Relaxed structures: NbVC

Films of NbVC with (11-20) faces were cut to different thicknesses. Each has the bulk's composition, and bare surfaces. The in-plane lattice was held at the bulk's, and all atoms relaxed.

The (11-20) surface of NbVC (P3m1), 4.5 Å film, relaxed in PBE (GPAW):
9
Lattice="4.7577 0 0 0 5.2458 0 0 0 16.0281" pbc="T T F"
Nb 3.589 0.988 6.547
C 0.053 2.624 6.522
V 1.163 4.229 6.806
C 4.737 0.07 8.014
V 1.192 1.722 8.014
Nb 3.491 3.509 8.014
V 1.163 4.229 9.222
Nb 3.589 0.988 9.481
C 0.053 2.624 9.506

The (11-20) surface of NbVC (P3m1), 6.1 Å film, relaxed in PBE (GPAW):
12
Lattice="4.7577 0 0 0 5.2458 0 0 0 17.5421" pbc="T T F"
Nb 3.638 0.947 6.521
C 0.085 2.623 6.528
V 1.119 4.255 6.693
C 0.029 0.026 8.02
V 1.137 1.745 8.021
Nb 3.508 3.519 7.987
C 0.029 2.649 9.522
V 1.137 4.368 9.521
Nb 3.508 0.896 9.556
V 1.119 1.632 10.849
C 0.085 0 11.014
Nb 3.638 3.57 11.021

The (11-20) surface of NbVC (P3m1), 7.6 Å film, relaxed in PBE (GPAW):
15
Lattice="4.7577 0 0 0 5.2458 0 0 0 19.0562" pbc="T T F"
Nb 3.661 0.933 6.513
C 0.092 2.624 6.555
V 1.119 4.284 6.685
C 0.039 0.019 8.012
V 1.171 1.734 8.011
Nb 3.482 3.518 7.969
Nb 3.54 0.879 9.528
C 0.034 2.633 9.528
V 1.088 4.359 9.528
C 0.039 0.019 11.045
V 1.171 1.734 11.045
Nb 3.482 3.518 11.087
V 1.119 4.284 12.371
Nb 3.661 0.933 12.543
C 0.092 2.624 12.502
